Computed properties of TaWSe4 (Pmma)

The starting structure is that of WSe2 (P6_3/mmc), with 1/2 of the W replaced by Ta in one ordered arrangement.

Structure relaxed by r2SCAN+rVV10 in our DFT code. Also run on that structure: the hybrid HSE06 (our DFT code) and the hybrid HISS (our DFT code). Relaxed separately: rVV10 (our DFT code).

Computing times, on virtual CPUs of a shared AMD EPYC server
Method | k-points | One run
r2SCAN+rVV10 (our DFT code) | 3×10×6 | 75 s on 2 CPUs
r2SCAN+rVV10 (VASP) | 3×10×6 | not given
rVV10 (our DFT code) | 3×10×6 | 97 s on 1 CPU
r2SCAN (our DFT code) | 3×10×6 | 82 s on 1 CPU
MS-B86bl (VASP) | 3×10×6 | not given
HSE06 (our DFT code) | 3×10×6 | 1.8 min on 12 CPUs
HISS (our DFT code) | 3×10×6 | 95 s on 12 CPUs
One run is the wall time to compute the 12-atom cell from scratch, at fixed geometry with those k-points, plus any analysis of its bands, orbitals and charges, which differs between methods.

HSE06 tends to make a metal's bands too wide and its moments too large, so a GGA is often nearer to measurement. HISS tends to make a metal's bands too wide and its moments too large, so a GGA is often nearer to measurement. HISS is a doubly range-separated hybrid on PBE, with exact exchange only at middle range. The density of states is a broadened average over interpolated bands, and can be 20% or more from the value at the Fermi level itself.

Property | Method and value
Formation energy (eV/atom) | r2SCAN+rVV10 gives −0.759, rVV10 gives −0.585
Volume per atom (Å³) | r2SCAN+rVV10 gives 21.40, rVV10 gives 22.13
Bulk modulus (GPa) | rVV10 gives 49
Density of states within 0.4 eV of E_F (states/eV per atom) | r2SCAN+rVV10 gives 0.43, HSE06 gives 0.33, rVV10 gives 0.51, HISS gives 0.31
Shear modulus (GPa) | rVV10 gives 27
Highest phonon at Γ (cm⁻¹) | rVV10 gives 268

It has no band gap in r2SCAN+rVV10, and the states at the Fermi level are mainly Ta d, W d and Se p. It has none in HSE06 or HISS either.

At 0 K, rVV10 finds no imaginary vibration at the zone centre.

The crystal is orthorhombic (Pmma). Its primitive cell in POSCAR format:
TaWSe4
1.0
12.9847 0 0
0 3.379 0
0 0 5.8543
Se Ta W
8 2 2
Direct
0.8801 0.5 0.165
0.3801 0.5 0.835
0.6199 0.5 0.165
0.1199 0.5 0.835
0.8753 0 0.6703
0.3753 0 0.3297
0.6247 0 0.6703
0.1247 0 0.3297
0.75 0 0.3252
0.25 0 0.6748
0.75 0.5 0.8416
0.25 0.5 0.1584